Relaxed structures: Ti3C2Si

In Ti3C2Si, one Ti atom in 24 (3-fold site) was replaced by Zr, Nb or Hf. All runs used one cell of 48 atoms, in which the atoms and the lattice relaxed.

Zr substituting for Ti (3-fold site) in Ti3C2Si (P63/mmc), 1 in 24, relaxed in r2SCAN:
{"group": "P3m1", "cell": {"a": 6.161, "c": 17.739}, "sites": [["C", "1a", 0, 0, 0.5731], ["C", "1a", 0, 0, 0.9264], ["C", "1c", "2/3", "1/3", 0.0702], ["C", "1c", "2/3", "1/3", 0.43], ["C", "3d", 0.0001, 0.5, 0.5731], ["C", "3d", 0.1658, 0.3316, 0.4283], ["C", "3d", 0.1698, 0.3395, 0.0699], ["C", "3d", 0.5003, 0.0006, 0.9259], ["Si", "1b", "1/3", "2/3", 0.2499], ["Si", "1b", "1/3", "2/3", 0.7497], ["Si", "3d", 0.3333, 0.1666, 0.7496], ["Si", "3d", 0.367, 0.1835, 0.2527], ["Ti", "1a", 0, 0, 0.3632], ["Ti", "1b", "1/3", "2/3", 0.5013], ["Ti", "1b", "1/3", "2/3", 0.998], ["Ti", "1c", "2/3", "1/3", 0.635], ["Ti", "1c", "2/3", "1/3", 0.8642], ["Ti", "3d", 0.0003, 0.5002, 0.3681], ["Ti", "3d", 0.0007, 0.5004, 0.1326], ["Ti", "3d", 0.1665, 0.3331, 0.864], ["Ti", "3d", 0.1667, 0.3333, 0.6352], ["Ti", "3d", 0.3322, 0.1661, 0.501], ["Ti", "3d", 0.3332, 0.1666, 0.9986], ["Zr", "1a", 0, 0, 0.1422]]}

Zr substituting for Ti (3-fold site) in Ti3C2Si (P63/mmc), 1 in 24, relaxed in PBEsol:
{"group": "P3m1", "cell": {"a": 6.11, "c": 17.638}, "sites": [["C", "1a", 0, 0, 0.5728], ["C", "1a", 0, 0, 0.9267], ["C", "1c", "2/3", "1/3", 0.0701], ["C", "1c", "2/3", "1/3", 0.4301], ["C", "3d", 0, 0.5, 0.5728], ["C", "3d", 0.1658, 0.3317, 0.4287], ["C", "3d", 0.1698, 0.3397, 0.0695], ["C", "3d", 0.5003, 0.0006, 0.9262], ["Si", "1b", "1/3", "2/3", 0.25], ["Si", "1b", "1/3", "2/3", 0.7497], ["Si", "3d", 0.3334, 0.1667, 0.7496], ["Si", "3d", 0.3621, 0.181, 0.2528], ["Ti", "1a", 0, 0, 0.3638], ["Ti", "1b", "1/3", "2/3", 0.5013], ["Ti", "1b", "1/3", "2/3", 0.9978], ["Ti", "1c", "2/3", "1/3", 0.6348], ["Ti", "1c", "2/3", "1/3", 0.8643], ["Ti", "3d", 0.0004, 0.5002, 0.3681], ["Ti", "3d", 0.0007, 0.5004, 0.1327], ["Ti", "3d", 0.1665, 0.3331, 0.8641], ["Ti", "3d", 0.1667, 0.3334, 0.635], ["Ti", "3d", 0.3323, 0.1661, 0.501], ["Ti", "3d", 0.3334, 0.1667, 0.9985], ["Zr", "1a", 0, 0, 0.1414]]}

Nb substituting for Ti (3-fold site) in Ti3C2Si (P63/mmc), 1 in 24, relaxed in r2SCAN:
{"group": "P3m1", "cell": {"a": 6.139, "c": 17.706}, "sites": [["C", "1a", 0, 0, 0.5727], ["C", "1a", 0, 0, 0.9271], ["C", "1c", "2/3", "1/3", 0.0714], ["C", "1c", "2/3", "1/3", 0.4286], ["C", "3d", 0.1662, 0.3324, 0.4278], ["C", "3d", 0.1677, 0.3354, 0.0713], ["C", "3d", 0.5, 0, 0.5727], ["C", "3d", 0.5002, 0.0003, 0.9269], ["Nb", "1a", 0, 0, 0.1379], ["Si", "1b", "1/3", "2/3", 0.2511], ["Si", "1b", "1/3", "2/3", 0.75], ["Si", "3d", 0.333, 0.1665, 0.7498], ["Si", "3d", 0.3487, 0.1743, 0.2506], ["Ti", "1a", 0, 0, 0.364], ["Ti", "1b", "1/3", "2/3", 0.5002], ["Ti", "1b", "1/3", "2/3", 0.9997], ["Ti", "1c", "2/3", "1/3", 0.635], ["Ti", "1c", "2/3", "1/3", 0.8647], ["Ti", "3d", 0.1666, 0.3332, 0.8647], ["Ti", "3d", 0.1667, 0.3334, 0.635], ["Ti", "3d", 0.3329, 0.1664, 0.5002], ["Ti", "3d", 0.3336, 0.1668, 0.9996], ["Ti", "3d", 0.5, 0, 0.3659], ["Ti", "3d", 0.5002, 0.0004, 0.1347]]}

Nb substituting for Ti (3-fold site) in Ti3C2Si (P63/mmc), 1 in 24, relaxed in PBEsol:
{"group": "P3m1", "cell": {"a": 6.09, "c": 17.606}, "sites": [["C", "1a", 0, 0, 0.5724], ["C", "1a", 0, 0, 0.9274], ["C", "1c", "2/3", "1/3", 0.0713], ["C", "1c", "2/3", "1/3", 0.4288], ["C", "3d", 0.1662, 0.3325, 0.4282], ["C", "3d", 0.1678, 0.3357, 0.0709], ["C", "3d", 0.5, 0, 0.5723], ["C", "3d", 0.5001, 0.0003, 0.9272], ["Nb", "1a", 0, 0, 0.1375], ["Si", "1b", "1/3", "2/3", 0.251], ["Si", "1b", "1/3", "2/3", 0.7499], ["Si", "3d", 0.3331, 0.1666, 0.7498], ["Si", "3d", 0.3463, 0.1731, 0.2508], ["Ti", "1a", 0, 0, 0.3644], ["Ti", "1b", "1/3", "2/3", 0.5002], ["Ti", "1b", "1/3", "2/3", 0.9996], ["Ti", "1c", "2/3", "1/3", 0.6348], ["Ti", "1c", "2/3", "1/3", 0.8648], ["Ti", "3d", 0, 0.5, 0.366], ["Ti", "3d", 0.1666, 0.3332, 0.8648], ["Ti", "3d", 0.1667, 0.3334, 0.6349], ["Ti", "3d", 0.3329, 0.1665, 0.5002], ["Ti", "3d", 0.3337, 0.1668, 0.9995], ["Ti", "3d", 0.5002, 0.0004, 0.1347]]}

Hf substituting for Ti (3-fold site) in Ti3C2Si (P63/mmc), 1 in 24, relaxed in r2SCAN:
{"group": "P3m1", "cell": {"a": 6.156, "c": 17.724}, "sites": [["C", "1a", 0, 0, 0.5729], ["C", "1a", 0, 0, 0.9267], ["C", "1c", "2/3", "1/3", 0.0707], ["C", "1c", "2/3", "1/3", 0.4294], ["C", "3d", 0.0001, 0.5, 0.5729], ["C", "3d", 0.1659, 0.3318, 0.428], ["C", "3d", 0.169, 0.3381, 0.0707], ["C", "3d", 0.5002, 0.0005, 0.9263], ["Hf", "1a", 0, 0, 0.141], ["Si", "1b", "1/3", "2/3", 0.2499], ["Si", "1b", "1/3", "2/3", 0.7497], ["Si", "3d", 0.3334, 0.1667, 0.7497], ["Si", "3d", 0.3611, 0.1805, 0.2522], ["Ti", "1a", 0, 0, 0.3634], ["Ti", "1b", "1/3", "2/3", 0.501], ["Ti", "1b", "1/3", "2/3", 0.9986], ["Ti", "1c", "2/3", "1/3", 0.6349], ["Ti", "1c", "2/3", "1/3", 0.8643], ["Ti", "3d", 0.0003, 0.5002, 0.3674], ["Ti", "3d", 0.0004, 0.5002, 0.1331], ["Ti", "3d", 0.1666, 0.3332, 0.8643], ["Ti", "3d", 0.1667, 0.3333, 0.6351], ["Ti", "3d", 0.3324, 0.1662, 0.5007], ["Ti", "3d", 0.3335, 0.1667, 0.9988]]}

Hf substituting for Ti (3-fold site) in Ti3C2Si (P63/mmc), 1 in 24, relaxed in PBEsol:
{"group": "P3m1", "cell": {"a": 6.106, "c": 17.624}, "sites": [["C", "1a", 0, 0, 0.5727], ["C", "1a", 0, 0, 0.9269], ["C", "1c", "2/3", "1/3", 0.0705], ["C", "1c", "2/3", "1/3", 0.4297], ["C", "3d", 0, 0.5, 0.5726], ["C", "3d", 0.166, 0.3319, 0.4285], ["C", "3d", 0.1692, 0.3384, 0.0701], ["C", "3d", 0.5002, 0.0005, 0.9266], ["Hf", "1a", 0, 0, 0.1403], ["Si", "1b", "1/3", "2/3", 0.25], ["Si", "1b", "1/3", "2/3", 0.7497], ["Si", "3d", 0.3334, 0.1667, 0.7497], ["Si", "3d", 0.3573, 0.1787, 0.2524], ["Ti", "1a", 0, 0, 0.3639], ["Ti", "1b", "1/3", "2/3", 0.501], ["Ti", "1b", "1/3", "2/3", 0.9984], ["Ti", "1c", "2/3", "1/3", 0.6348], ["Ti", "1c", "2/3", "1/3", 0.8644], ["Ti", "3d", 0.0004, 0.5002, 0.3675], ["Ti", "3d", 0.0005, 0.5002, 0.1331], ["Ti", "3d", 0.1666, 0.3332, 0.8643], ["Ti", "3d", 0.1667, 0.3334, 0.635], ["Ti", "3d", 0.3325, 0.1662, 0.5007], ["Ti", "3d", 0.3336, 0.1668, 0.9987]]}
